Relaxed structures: YCoGa

Films of YCoGa with (10-10) faces were cut to different thicknesses. Each has the bulk's composition, and bare surfaces. Indices refer to the conventional cell of the ordered crystal (P-62m). The in-plane lattice was held at the bulk's, and all atoms relaxed.

YCoGa (P-62m), relaxed in PBEsol:
{"group": "P-62m", "cell": {"a": 6.845, "c": 3.745}, "sites": [["Co", "1a", 0, 0, 0], ["Co", "2d", "1/3", "2/3", 0.5], ["Ga", "3g", 0, 0.2448, 0.5], ["Y", "3f", 0, 0.5874, 0]]}

The (10-10) surface of YCoGa (P-62m), 6.0 Å film, relaxed in r2SCAN:
9
Lattice="6.9033 0 0 0 3.7797 0 0 0 17.913" pbc="T T F"
Y 4.917 0 6.637
Co 6.871 1.89 7.118
Ga 2.543 1.89 7.545
Y 0.589 0 8.956
Co 3.514 0 8.956
Ga 5.201 1.89 8.956
Ga 2.543 1.89 10.368
Co 6.871 1.89 10.795
Y 4.917 0 11.276

The (10-10) surface of YCoGa (P-62m), 6.0 Å film, relaxed in PBEsol:
9
Lattice="6.8451 0 0 0 3.7446 0 0 0 17.913" pbc="T T F"
Y 4.895 0 6.646
Co 6.809 1.872 7.138
Ga 2.509 1.872 7.526
Y 0.585 0 8.956
Co 3.489 0 8.956
Ga 5.15 1.872 8.956
Ga 2.509 1.872 10.387
Co 6.809 1.872 10.775
Y 4.895 0 11.267

The (10-10) surface of YCoGa (P-62m), 11.9 Å film, relaxed in r2SCAN:
18
Lattice="6.9033 0 0 0 3.7797 0 0 0 23.8704" pbc="T T F"
Y 4.937 0 6.637
Co 6.868 1.89 7.131
Ga 2.527 1.89 7.58
Co 3.486 0 8.9
Y 0.58 0 8.958
Ga 5.162 1.89 8.955
Ga 2.601 1.89 10.397
Co 0.026 1.89 10.96
Y 4.879 0 11.381
Y 1.427 0 12.489
Co 3.477 1.89 12.91
Ga 6.053 1.89 13.473
Y 4.031 0 14.912
Ga 1.711 1.89 14.916
Co 0.035 0 14.971
Ga 5.978 1.89 16.29
Co 3.416 1.89 16.739
Y 1.485 0 17.234

The (10-10) surface of YCoGa (P-62m), 11.9 Å film, relaxed in PBEsol:
18
Lattice="6.8451 0 0 0 3.7446 0 0 0 23.8704" pbc="T T F"
Y 4.922 0 6.671
Co 6.805 1.872 7.184
Ga 2.485 1.872 7.569
Co 3.454 0 8.911
Y 0.576 0 8.991
Ga 5.116 1.872 8.992
Ga 2.584 1.872 10.414
Co 0.022 1.872 10.967
Y 4.839 0 11.395
Y 1.416 0 12.476
Co 3.445 1.872 12.903
Ga 6.007 1.872 13.457
Y 3.998 0 14.879
Ga 1.694 1.872 14.878
Co 0.032 0 14.96
Ga 5.907 1.872 16.302
Co 3.382 1.872 16.686
Y 1.5 0 17.199

The (10-10) surface of YCoGa (P-62m), 17.9 Å film, relaxed in r2SCAN:
27
Lattice="6.9033 0 0 0 3.7797 0 0 0 29.8277" pbc="T T F"
Y 4.95 0 6.617
Co 6.88 1.89 7.127
Ga 2.537 1.89 7.565
Y 0.598 0 8.937
Co 3.509 0 8.863
Ga 5.172 1.89 8.944
Ga 2.622 1.89 10.384
Co 0.051 1.89 10.906
Y 4.889 0 11.386
Y 1.406 0 12.472
Co 3.42 1.89 12.856
Ga 6.025 1.89 13.475
Y 4.006 0 14.914
Co 6.864 0 14.914
Ga 1.658 1.89 14.914
Ga 6.025 1.89 16.353
Co 3.42 1.89 16.972
Y 1.406 0 17.356
Y 4.889 0 18.442
Co 0.051 1.89 18.922
Ga 2.622 1.89 19.444
Y 0.598 0 20.89
Ga 5.172 1.89 20.883
Co 3.509 0 20.965
Ga 2.537 1.89 22.263
Co 6.88 1.89 22.7
Y 4.95 0 23.211

The (10-10) surface of YCoGa (P-62m), 17.9 Å film, relaxed in PBEsol:
27
Lattice="6.8451 0 0 0 3.7446 0 0 0 29.8277" pbc="T T F"
Y 4.926 0 6.684
Co 6.809 1.872 7.207
Ga 2.485 1.872 7.578
Co 3.466 0 8.904
Y 0.586 0 9.002
Ga 5.119 1.872 9.011
Ga 2.6 1.872 10.424
Co 0.038 1.872 10.95
Y 4.845 0 11.425
Y 1.408 0 12.483
Co 3.405 1.872 12.893
Ga 5.986 1.872 13.472
Y 3.99 0 14.914
Co 6.824 0 14.914
Ga 1.67 1.872 14.914
Ga 5.986 1.872 16.356
Co 3.405 1.872 16.934
Y 1.408 0 17.345
Y 4.845 0 18.403
Co 0.038 1.872 18.878
Ga 2.6 1.872 19.404
Y 0.586 0 20.826
Ga 5.119 1.872 20.816
Co 3.466 0 20.923
Ga 2.485 1.872 22.25
Co 6.809 1.872 22.621
Y 4.926 0 23.144
